Relaxed structures: GaAl5PAs5

One point defect at a time was put into GaAl5PAs5: Al vacancy (site 3 of 3); As vacancy (site 1 of 3). The perfect cell has 24 atoms. Its lattice was held, and the atoms relaxed.

GaAl5PAs5 (R3), relaxed in vdW-DF2 (VASP):
{"group": "R3", "cell": {"a": 7.084, "c": 20.234}, "sites": [["Al", "3a", 0, 0, 0.0032], ["Al", "3a", 0, 0, 0.3353], ["Al", "9b", 0.0107, 0.668, 0.8326], ["As", "3a", 0, 0, 0.4598], ["As", "3a", 0, 0, 0.7921], ["As", "9b", 0.0061, 0.6722, 0.9579], ["Ga", "3a", 0, 0, 0.6658], ["P", "3a", 0, 0, 0.1245]]}

GaAl5PAs5 (R3), relaxed in LDA (GPAW):
{"group": "R3", "cell": {"a": 6.843, "c": 19.497}, "sites": [["Al", "3a", 0, 0, 0.0029], ["Al", "3a", 0, 0, 0.3349], ["Al", "9b", 0.0087, 0.668, 0.8326], ["As", "3a", 0, 0, 0.4598], ["As", "3a", 0, 0, 0.7912], ["As", "9b", 0.0001, 0.6643, 0.6248], ["Ga", "3a", 0, 0, 0.6659], ["P", "3a", 0, 0, 0.1249]]}

A neutral Al vacancy (site 3 of 3) in GaAl5PAs5 (R3), 24-atom cell, relaxed in r2SCAN (VASP):
23
Lattice="-3.4451 -5.9671 0 -3.4451 5.9671 0 0 -3.9781 -13.0952" pbc="T T T"
Ga -3.445 -5.967 -13.062
As -2.125 -3.966 -12.307
As -5.817 -2.144 -12.307
As -2.393 0.142 -12.307
Al -2.31 -3.924 -9.846
Al -5.689 -2.005 -9.846
Al -2.337 -0.038 -9.846
As -3.445 -5.967 -9.042
P -3.445 -1.989 -9.014
As -3.445 1.989 -8.978
Al -3.445 -5.967 -6.573
Al -3.445 -1.989 -6.609
Ga -3.445 1.989 -6.52
As -2.313 -3.977 -5.716
As -5.733 -1.976 -5.716
As -2.29 -0.014 -5.716
Al -2.342 -4.045 -3.218
Al -5.777 -1.916 -3.218
Al -2.216 -0.006 -3.218
P -3.445 -5.967 -2.462
As -3.445 1.989 -2.469
As -3.445 -1.989 -2.435
Al -3.445 1.989 -0.01

A neutral Al vacancy (site 3 of 3) in GaAl5PAs5 (R3), 24-atom cell, relaxed in PBEsol (VASP):
23
Lattice="-3.4465 -5.9695 0 -3.4465 5.9695 0 0 -3.9797 -13.0913" pbc="T T T"
Al -3.446 -1.99 -13.08
Ga -3.446 -5.969 -13.039
As -2.041 -3.972 -12.344
As -5.865 -2.216 -12.344
As -2.433 0.218 -12.344
Al -2.301 -3.921 -9.875
Al -5.691 -2.017 -9.875
Al -2.347 -0.032 -9.875
As -3.446 -5.969 -9.073
P -3.446 -1.99 -9.031
As -3.446 1.99 -8.963
Al -3.446 -5.969 -6.601
Al -3.446 -1.99 -6.624
Ga -3.446 1.99 -6.509
As -2.316 -3.981 -5.701
As -5.736 -1.973 -5.701
As -2.287 -0.015 -5.701
Al -2.361 -4.074 -3.195
Al -5.794 -1.888 -3.195
Al -2.184 -0.007 -3.195
As -3.446 1.99 -2.464
As -3.446 -1.99 -2.425
P -3.446 -5.969 -2.322

A neutral Al vacancy (site 3 of 3) in GaAl5PAs5 (R3), 24-atom cell, relaxed in vdW-DF2 (VASP):
23
Lattice="-3.5418 -6.1346 0 -3.5418 6.1346 0 0 -4.0897 -13.4895" pbc="T T T"
Ga -3.542 -6.135 -13.45
As -2.159 -4.045 -12.658
As -5.966 -2.243 -12.658
As -2.501 0.153 -12.658
Al -2.384 -4.018 -10.134
Al -5.83 -2.061 -10.134
Al -2.412 -0.056 -10.134
As -3.542 -6.135 -9.317
P -3.542 -2.045 -9.272
As -3.542 2.045 -9.268
Al -3.542 -6.135 -6.785
Al -3.542 -2.045 -6.821
Ga -3.542 2.045 -6.721
As -2.401 -4.089 -5.886
As -5.882 -2.011 -5.886
As -2.342 -0.035 -5.886
Al -2.417 -4.174 -3.318
Al -5.948 -1.955 -3.318
Al -2.261 -0.006 -3.318
P -3.542 -6.135 -2.553
As -3.542 -2.045 -2.528
As -3.542 2.045 -2.546
Al -3.542 2.045 -0.019

A neutral Al vacancy (site 3 of 3) in GaAl5PAs5 (R3), 24-atom cell, relaxed in LDA (GPAW):
23
Lattice="-3.4213 -5.9258 0 -3.4213 5.9258 0 0 -3.9505 -12.9978" pbc="T T T"
Al -3.421 -1.975 -12.989
Ga -3.421 -5.926 -12.942
As -2.018 -3.939 -12.26
As -5.824 -2.209 -12.26
As -2.422 0.222 -12.26
Al -2.281 -3.894 -9.808
Al -5.653 -2.004 -9.808
Al -2.33 -0.028 -9.808
As -3.421 -5.926 -9.012
P -3.421 -1.975 -8.969
As -3.421 1.975 -8.901
Al -3.421 -5.926 -6.557
Al -3.421 -1.975 -6.574
Ga -3.421 1.975 -6.458
As -2.306 -3.953 -5.657
As -5.692 -1.952 -5.657
As -2.266 -0.02 -5.657
Al -2.342 -4.041 -3.171
Al -5.75 -1.877 -3.171
Al -2.172 -0.008 -3.171
As -3.421 -1.975 -2.408
As -3.421 1.975 -2.447
P -3.421 -5.926 -2.298

A neutral As vacancy (site 1 of 3) in GaAl5PAs5 (R3), 24-atom cell, spin-polarized, relaxed in r2SCAN (VASP):
23
Lattice="-3.4451 -5.9671 0 -3.4451 5.9671 0 0 -3.9781 -13.0952" pbc="T T T"
Al -3.445 -1.989 -13.051
Al -3.445 1.989 -13.038
As -2.322 -4.007 -12.185
As -5.754 -1.953 -12.185
As -2.259 -0.007 -12.185
Al -2.399 -4.048 -9.673
Al -5.752 -1.865 -9.673
Al -2.185 -0.053 -9.673
P -3.445 -1.989 -8.975
As -3.445 1.989 -8.989
Al -3.445 -5.967 -7.024
Al -3.445 -1.989 -6.589
Ga -3.445 1.989 -6.538
As -2.346 -4.053 -5.816
As -5.782 -1.909 -5.816
As -2.207 -0.005 -5.816
Al -2.339 -4.065 -3.303
Al -5.796 -1.909 -3.303
Al -2.2 0.007 -3.303
As -3.445 -1.989 -2.528
As -3.445 1.989 -2.472
P -3.445 -5.967 -2.38
Ga -3.445 -1.989 -0.046

A neutral As vacancy (site 1 of 3) in GaAl5PAs5 (R3), 24-atom cell, spin-polarized, relaxed in PBEsol (VASP) (doubtful):
23
Lattice="-3.4465 -5.9695 0 -3.4465 5.9695 0 0 -3.9797 -13.0913" pbc="T T T"
Al -3.446 -1.99 -13.035
Al -3.446 1.99 -13.002
As -2.334 -4.021 -12.164
As -5.762 -1.938 -12.164
As -2.244 -0.011 -12.164
Al -2.423 -4.081 -9.642
Al -5.769 -1.831 -9.642
Al -2.147 -0.058 -9.642
P -3.446 -1.99 -8.968
As -3.446 1.99 -8.988
Al -3.446 -5.969 -7.113
Al -3.446 -1.99 -6.58
Ga -3.446 1.99 -6.538
As -2.352 -4.076 -5.833
As -5.801 -1.895 -5.833
As -2.187 0.001 -5.833
Al -2.343 -4.081 -3.309
Al -5.81 -1.9 -3.309
Al -2.187 0.012 -3.309
As -3.446 -1.99 -2.549
As -3.446 1.99 -2.472
P -3.446 -5.969 -2.353
Ga -3.446 -1.99 -0.069

A neutral As vacancy (site 1 of 3) in GaAl5PAs5 (R3), 24-atom cell, spin-polarized, relaxed in vdW-DF2 (VASP) (doubtful):
23
Lattice="-3.5418 -6.1346 0 -3.5418 6.1346 0 0 -4.0897 -13.4895" pbc="T T T"
Al -3.542 -2.045 -13.481
Al -3.542 2.045 -13.478
As -2.369 -4.084 -12.578
As -5.894 -2.041 -12.578
As -2.362 -0.01 -12.578
Al -2.448 -4.108 -10.003
Al -5.876 -1.961 -10.003
Al -2.302 -0.066 -10.003
As -3.542 2.045 -9.261
P -3.542 -2.045 -9.23
Al -3.542 -6.135 -7.116
Al -3.542 -2.045 -6.789
Ga -3.542 2.045 -6.718
As -2.426 -4.144 -5.957
As -5.918 -1.962 -5.957
As -2.282 -0.029 -5.957
Al -2.411 -4.18 -3.387
Al -5.956 -1.956 -3.387
Al -2.258 0.002 -3.387
As -3.542 -2.045 -2.601
As -3.542 2.045 -2.56
P -3.542 -6.135 -2.474
Ga -3.542 -2.045 -0.032

A neutral As vacancy (site 1 of 3) in GaAl5PAs5 (R3), 24-atom cell, spin-polarized, relaxed in LDA (GPAW) (doubtful):
23
Lattice="-3.4213 -5.9258 0 -3.4213 5.9258 0 0 -3.9505 -12.9978" pbc="T T T"
Al -3.421 -1.975 -12.946
Al -3.421 1.975 -12.91
As -2.314 -3.986 -12.077
As -5.716 -1.929 -12.077
As -2.234 -0.011 -12.077
Al -2.402 -4.047 -9.578
Al -5.726 -1.822 -9.578
Al -2.137 -0.056 -9.578
P -3.421 -1.975 -8.901
As -3.421 1.975 -8.929
Al -3.421 -5.926 -7.053
Al -3.421 -1.975 -6.528
Ga -3.421 1.975 -6.489
As -2.34 -4.046 -5.787
As -5.756 -1.877 -5.787
As -2.169 -0.003 -5.787
Al -2.324 -4.05 -3.285
Al -5.766 -1.888 -3.285
Al -2.173 0.012 -3.285
As -3.421 -1.975 -2.534
As -3.421 1.975 -2.456
P -3.421 -5.926 -2.337
Ga -3.421 -1.975 -0.068
